Relaxed structures: BaCaIr2Ge6

Hydrostatic pressure was applied to BaCaIr2Ge6. The atoms and the lattice relaxed at each pressure.

BaCaIr2Ge6 (Amm2), relaxed in r2SCAN (our DFT code):
{"group": "Amm2", "cell": {"a": 6.366, "b": 6.342, "c": 10.103}, "sites": [["Ba", "2b", 0.5, 0, 0.5015], ["Ca", "2a", 0, 0, 0.997], ["Ge", "2a", 0, 0, 0.413], ["Ge", "2b", 0.5, 0, 0.9094], ["Ge", "8f", 0.245, 0.2452, 0.2536], ["Ir", "2a", 0, 0, 0.6524], ["Ir", "2b", 0.5, 0, 0.1477]]}

BaCaIr2Ge6 (Amm2), relaxed in SG4 (VASP):
{"group": "Amm2", "cell": {"a": 6.3, "b": 6.281, "c": 10.056}, "sites": [["Ba", "2b", 0.5, 0, 0.5008], ["Ca", "2a", 0, 0, 0.9988], ["Ge", "2a", 0, 0, 0.4124], ["Ge", "2b", 0.5, 0, 0.908], ["Ge", "8f", 0.2467, 0.246, 0.2542], ["Ir", "2a", 0, 0, 0.6517], ["Ir", "2b", 0.5, 0, 0.1466]]}

BaCaIr2Ge6 (Amm2), relaxed in LDA (GPAW):
{"group": "Amm2", "cell": {"a": 6.271, "b": 6.247, "c": 9.983}, "sites": [["Ba", "2b", 0.5, 0, 0.501], ["Ca", "2a", 0, 0, 0.9975], ["Ge", "2a", 0, 0, 0.4129], ["Ge", "2b", 0.5, 0, 0.9086], ["Ge", "8f", 0.246, 0.2457, 0.254], ["Ir", "2a", 0, 0, 0.6521], ["Ir", "2b", 0.5, 0, 0.1471]]}

BaCaIr2Ge6 (Amm2), relaxed in r2SCAN+SOC (our DFT code):
{"group": "Amm2", "cell": {"a": 6.372, "b": 6.349, "c": 10.083}, "sites": [["Ba", "2b", 0.5, 0, 0.5016], ["Ca", "2a", 0, 0, 0.997], ["Ge", "2a", 0, 0, 0.413], ["Ge", "2b", 0.5, 0, 0.9095], ["Ge", "8f", 0.2449, 0.2452, 0.2534], ["Ir", "2a", 0, 0, 0.6526], ["Ir", "2b", 0.5, 0, 0.1479]]}

BaCaIr2Ge6 (Amm2), relaxed in HSEsol+SOC (our DFT code):
{"group": "Amm2", "cell": {"a": 6.29, "b": 6.267, "c": 10.023}, "sites": [["Ba", "2b", 0.5, 0, 0.5004], ["Ca", "2a", 0, 0, 0.9978], ["Ge", "2a", 0, 0, 0.4139], ["Ge", "2b", 0.5, 0, 0.9101], ["Ge", "8f", 0.2463, 0.2458, 0.2533], ["Ir", "2a", 0, 0, 0.6525], ["Ir", "2b", 0.5, 0, 0.1475]]}

BaCaIr2Ge6 (Amm2), at 3 GPa, relaxed in r2SCAN (our DFT code):
{"group": "Amm2", "cell": {"a": 6.3, "b": 6.277, "c": 10.014}, "sites": [["Ba", "2b", 0.5, 0, 0.5019], ["Ca", "2a", 0, 0, 0.9977], ["Ge", "2a", 0, 0, 0.412], ["Ge", "2b", 0.5, 0, 0.9077], ["Ge", "8f", 0.2452, 0.2451, 0.2544], ["Ir", "2a", 0, 0, 0.6518], ["Ir", "2b", 0.5, 0, 0.1468]]}

BaCaIr2Ge6 (Amm2), at 3 GPa, relaxed in PBEsol (our DFT code):
{"group": "Amm2", "cell": {"a": 6.251, "b": 6.23, "c": 9.974}, "sites": [["Ba", "2b", 0.5, 0, 0.5011], ["Ca", "2a", 0, 0, 0.9987], ["Ge", "2a", 0, 0, 0.4118], ["Ge", "2b", 0.5, 0, 0.907], ["Ge", "8f", 0.2464, 0.2458, 0.2548], ["Ir", "2a", 0, 0, 0.6513], ["Ir", "2b", 0.5, 0, 0.146]]}

BaCaIr2Ge6 (Amm2), at 3 GPa, relaxed in SG4 (VASP):
{"group": "Amm2", "cell": {"a": 6.238, "b": 6.217, "c": 9.973}, "sites": [["Ba", "2b", 0.5, 0, 0.5012], ["Ca", "2a", 0, 0, 0.9992], ["Ge", "2a", 0, 0, 0.4114], ["Ge", "2b", 0.5, 0, 0.9067], ["Ge", "8f", 0.2467, 0.2459, 0.255], ["Ir", "2a", 0, 0, 0.651], ["Ir", "2b", 0.5, 0, 0.1457]]}

BaCaIr2Ge6 (Amm2), at 3 GPa, relaxed in r2SCAN+SOC (our DFT code):
{"group": "Amm2", "cell": {"a": 6.305, "b": 6.283, "c": 9.995}, "sites": [["Ba", "2b", 0.5, 0, 0.502], ["Ca", "2a", 0, 0, 0.9977], ["Ge", "2a", 0, 0, 0.412], ["Ge", "2b", 0.5, 0, 0.9078], ["Ge", "8f", 0.245, 0.2451, 0.2542], ["Ir", "2a", 0, 0, 0.652], ["Ir", "2b", 0.5, 0, 0.147]]}

BaCaIr2Ge6 (Amm2), at 3 GPa, relaxed in HSE06 (our DFT code):
{"group": "Amm2", "cell": {"a": 6.278, "b": 6.251, "c": 10.031}, "sites": [["Ba", "2b", 0.5, 0, 0.5007], ["Ca", "2a", 0, 0, 0.9985], ["Ge", "2a", 0, 0, 0.4131], ["Ge", "2b", 0.5, 0, 0.9091], ["Ge", "8f", 0.2464, 0.2458, 0.2538], ["Ir", "2a", 0, 0, 0.6518], ["Ir", "2b", 0.5, 0, 0.1468]]}

BaCaIr2Ge6 (Amm2), at 3 GPa, relaxed in HSEsol+SOC (our DFT code):
{"group": "Amm2", "cell": {"a": 6.229, "b": 6.205, "c": 9.942}, "sites": [["Ba", "2b", 0.5, 0, 0.5007], ["Ca", "2a", 0, 0, 0.9983], ["Ge", "2a", 0, 0, 0.4127], ["Ge", "2b", 0.5, 0, 0.9086], ["Ge", "8f", 0.2464, 0.2458, 0.2541], ["Ir", "2a", 0, 0, 0.6517], ["Ir", "2b", 0.5, 0, 0.1468]]}

BaCaIr2Ge6 (Amm2), at 6 GPa, relaxed in r2SCAN (our DFT code):
{"group": "Amm2", "cell": {"a": 6.242, "b": 6.218, "c": 9.938}, "sites": [["Ba", "2b", 0.5, 0, 0.5022], ["Ca", "2a", 0, 0, 0.9982], ["Ge", "2a", 0, 0, 0.4113], ["Ge", "2b", 0.5, 0, 0.9063], ["Ge", "8f", 0.2453, 0.245, 0.255], ["Ir", "2a", 0, 0, 0.6513], ["Ir", "2b", 0.5, 0, 0.1459]]}

BaCaIr2Ge6 (Amm2), at 6 GPa, relaxed in PBEsol (our DFT code):
{"group": "Amm2", "cell": {"a": 6.195, "b": 6.172, "c": 9.901}, "sites": [["Ba", "2b", 0.5, 0, 0.5015], ["Ca", "2a", 0, 0, 0.999], ["Ge", "2a", 0, 0, 0.4111], ["Ge", "2b", 0.5, 0, 0.9058], ["Ge", "8f", 0.2464, 0.2456, 0.2554], ["Ir", "2a", 0, 0, 0.6508], ["Ir", "2b", 0.5, 0, 0.1452]]}

BaCaIr2Ge6 (Amm2), at 6 GPa, relaxed in SG4 (VASP):
{"group": "Amm2", "cell": {"a": 6.184, "b": 6.159, "c": 9.904}, "sites": [["Ba", "2b", 0.5, 0, 0.5015], ["Ca", "2a", 0, 0, 0.9995], ["Ge", "2a", 0, 0, 0.4109], ["Ge", "2b", 0.5, 0, 0.9054], ["Ge", "8f", 0.2467, 0.2457, 0.2557], ["Ir", "2a", 0, 0, 0.6505], ["Ir", "2b", 0.5, 0, 0.1448]]}

BaCaIr2Ge6 (Amm2), at 6 GPa, relaxed in r2SCAN+SOC (our DFT code):
{"group": "Amm2", "cell": {"a": 6.246, "b": 6.225, "c": 9.92}, "sites": [["Ba", "2b", 0.5, 0, 0.5023], ["Ca", "2a", 0, 0, 0.9982], ["Ge", "2a", 0, 0, 0.4113], ["Ge", "2b", 0.5, 0, 0.9064], ["Ge", "8f", 0.2451, 0.245, 0.2548], ["Ir", "2a", 0, 0, 0.6515], ["Ir", "2b", 0.5, 0, 0.1462]]}

BaCaIr2Ge6 (Amm2), at 6 GPa, relaxed in HSE06 (our DFT code):
{"group": "Amm2", "cell": {"a": 6.22, "b": 6.191, "c": 9.963}, "sites": [["Ba", "2b", 0.5, 0, 0.5009], ["Ca", "2a", 0, 0, 0.9988], ["Ge", "2a", 0, 0, 0.4124], ["Ge", "2b", 0.5, 0, 0.9077], ["Ge", "8f", 0.2465, 0.2456, 0.2546], ["Ir", "2a", 0, 0, 0.6512], ["Ir", "2b", 0.5, 0, 0.1458]]}

BaCaIr2Ge6 (Amm2), at 6 GPa, relaxed in HSEsol+SOC (our DFT code):
{"group": "Amm2", "cell": {"a": 6.174, "b": 6.148, "c": 9.879}, "sites": [["Ba", "2b", 0.5, 0, 0.501], ["Ca", "2a", 0, 0, 0.9986], ["Ge", "2a", 0, 0, 0.4122], ["Ge", "2b", 0.5, 0, 0.9074], ["Ge", "8f", 0.2464, 0.2455, 0.2547], ["Ir", "2a", 0, 0, 0.6513], ["Ir", "2b", 0.5, 0, 0.1459]]}

BaCaIr2Ge6 (Amm2), at 9 GPa, relaxed in r2SCAN (our DFT code):
{"group": "Amm2", "cell": {"a": 6.191, "b": 6.164, "c": 9.874}, "sites": [["Ba", "2b", 0.5, 0, 0.5025], ["Ca", "2a", 0, 0, 0.9986], ["Ge", "2a", 0, 0, 0.4107], ["Ge", "2b", 0.5, 0, 0.9052], ["Ge", "8f", 0.2453, 0.2449, 0.2556], ["Ir", "2a", 0, 0, 0.6508], ["Ir", "2b", 0.5, 0, 0.1451]]}

BaCaIr2Ge6 (Amm2), at 9 GPa, relaxed in PBEsol (our DFT code):
{"group": "Amm2", "cell": {"a": 6.144, "b": 6.117, "c": 9.84}, "sites": [["Ba", "2b", 0.5, 0, 0.5018], ["Ca", "2a", 0, 0, 0.9992], ["Ge", "2a", 0, 0, 0.4106], ["Ge", "2b", 0.5, 0, 0.9047], ["Ge", "8f", 0.2464, 0.2454, 0.2561], ["Ir", "2a", 0, 0, 0.6502], ["Ir", "2b", 0.5, 0, 0.1443]]}

BaCaIr2Ge6 (Amm2), at 9 GPa, relaxed in SG4 (VASP):
{"group": "Amm2", "cell": {"a": 6.134, "b": 6.105, "c": 9.844}, "sites": [["Ba", "2b", 0.5, 0, 0.5018], ["Ca", "2a", 0, 0, 0.9996], ["Ge", "2a", 0, 0, 0.4104], ["Ge", "2b", 0.5, 0, 0.9044], ["Ge", "8f", 0.2466, 0.2454, 0.2563], ["Ir", "2a", 0, 0, 0.6499], ["Ir", "2b", 0.5, 0, 0.1439]]}

BaCaIr2Ge6 (Amm2), at 9 GPa, relaxed in r2SCAN+SOC (our DFT code):
{"group": "Amm2", "cell": {"a": 6.193, "b": 6.171, "c": 9.856}, "sites": [["Ba", "2b", 0.5, 0, 0.5025], ["Ca", "2a", 0, 0, 0.9986], ["Ge", "2a", 0, 0, 0.4107], ["Ge", "2b", 0.5, 0, 0.9053], ["Ge", "8f", 0.2452, 0.2449, 0.2554], ["Ir", "2a", 0, 0, 0.6509], ["Ir", "2b", 0.5, 0, 0.1454]]}

BaCaIr2Ge6 (Amm2), at 9 GPa, relaxed in HSE06 (our DFT code):
{"group": "Amm2", "cell": {"a": 6.168, "b": 6.135, "c": 9.902}, "sites": [["Ba", "2b", 0.5, 0, 0.5012], ["Ca", "2a", 0, 0, 0.999], ["Ge", "2a", 0, 0, 0.4117], ["Ge", "2b", 0.5, 0, 0.9067], ["Ge", "8f", 0.2465, 0.2456, 0.2552], ["Ir", "2a", 0, 0, 0.6506], ["Ir", "2b", 0.5, 0, 0.1451]]}

BaCaIr2Ge6 (Amm2), at 9 GPa, relaxed in HSEsol+SOC (our DFT code):
{"group": "Amm2", "cell": {"a": 6.125, "b": 6.097, "c": 9.82}, "sites": [["Ba", "2b", 0.5, 0, 0.5012], ["Ca", "2a", 0, 0, 0.9988], ["Ge", "2a", 0, 0, 0.4115], ["Ge", "2b", 0.5, 0, 0.9064], ["Ge", "8f", 0.2464, 0.2454, 0.2554], ["Ir", "2a", 0, 0, 0.6507], ["Ir", "2b", 0.5, 0, 0.1452]]}

BaCaIr2Ge6 (Amm2), at 12 GPa, relaxed in r2SCAN (our DFT code):
{"group": "Amm2", "cell": {"a": 6.144, "b": 6.113, "c": 9.819}, "sites": [["Ba", "2b", 0.5, 0, 0.5027], ["Ca", "2a", 0, 0, 0.9988], ["Ge", "2a", 0, 0, 0.4102], ["Ge", "2b", 0.5, 0, 0.9042], ["Ge", "8f", 0.2453, 0.2447, 0.2562], ["Ir", "2a", 0, 0, 0.6502], ["Ir", "2b", 0.5, 0, 0.1444]]}

BaCaIr2Ge6 (Amm2), at 12 GPa, relaxed in PBEsol (our DFT code):
{"group": "Amm2", "cell": {"a": 6.099, "b": 6.068, "c": 9.785}, "sites": [["Ba", "2b", 0.5, 0, 0.502], ["Ca", "2a", 0, 0, 0.9994], ["Ge", "2a", 0, 0, 0.4101], ["Ge", "2b", 0.5, 0, 0.9038], ["Ge", "8f", 0.2464, 0.2452, 0.2566], ["Ir", "2a", 0, 0, 0.6498], ["Ir", "2b", 0.5, 0, 0.1435]]}

BaCaIr2Ge6 (Amm2), at 12 GPa, relaxed in SG4 (VASP):
{"group": "Amm2", "cell": {"a": 6.089, "b": 6.058, "c": 9.789}, "sites": [["Ba", "2b", 0.5, 0, 0.5021], ["Ca", "2a", 0, 0, 0.9997], ["Ge", "2a", 0, 0, 0.4099], ["Ge", "2b", 0.5, 0, 0.9036], ["Ge", "8f", 0.2466, 0.2452, 0.2568], ["Ir", "2a", 0, 0, 0.6494], ["Ir", "2b", 0.5, 0, 0.1432]]}

BaCaIr2Ge6 (Amm2), at 12 GPa, relaxed in LDA (GPAW):
{"group": "Amm2", "cell": {"a": 6.067, "b": 6.038, "c": 9.724}, "sites": [["Ba", "2b", 0.5, 0, 0.5022], ["Ca", "2a", 0, 0, 0.9988], ["Ge", "2a", 0, 0, 0.4103], ["Ge", "2b", 0.5, 0, 0.9042], ["Ge", "8f", 0.246, 0.2452, 0.2565], ["Ir", "2a", 0, 0, 0.6499], ["Ir", "2b", 0.5, 0, 0.1441]]}

BaCaIr2Ge6 (Amm2), at 12 GPa, relaxed in r2SCAN+SOC (our DFT code):
{"group": "Amm2", "cell": {"a": 6.145, "b": 6.121, "c": 9.799}, "sites": [["Ba", "2b", 0.5, 0, 0.5028], ["Ca", "2a", 0, 0, 0.9989], ["Ge", "2a", 0, 0, 0.4102], ["Ge", "2b", 0.5, 0, 0.9043], ["Ge", "8f", 0.2453, 0.2447, 0.256], ["Ir", "2a", 0, 0, 0.6505], ["Ir", "2b", 0.5, 0, 0.1446]]}

BaCaIr2Ge6 (Amm2), at 12 GPa, relaxed in HSE06 (our DFT code):
{"group": "Amm2", "cell": {"a": 6.122, "b": 6.086, "c": 9.846}, "sites": [["Ba", "2b", 0.5, 0, 0.5014], ["Ca", "2a", 0, 0, 0.9992], ["Ge", "2a", 0, 0, 0.4112], ["Ge", "2b", 0.5, 0, 0.9058], ["Ge", "8f", 0.2465, 0.2454, 0.2558], ["Ir", "2a", 0, 0, 0.6501], ["Ir", "2b", 0.5, 0, 0.1444]]}

BaCaIr2Ge6 (Amm2), at 12 GPa, relaxed in HSEsol+SOC (our DFT code):
{"group": "Amm2", "cell": {"a": 6.08, "b": 6.049, "c": 9.77}, "sites": [["Ba", "2b", 0.5, 0, 0.5014], ["Ca", "2a", 0, 0, 0.9989], ["Ge", "2a", 0, 0, 0.411], ["Ge", "2b", 0.5, 0, 0.9056], ["Ge", "8f", 0.2464, 0.2453, 0.2559], ["Ir", "2a", 0, 0, 0.6501], ["Ir", "2b", 0.5, 0, 0.1445]]}
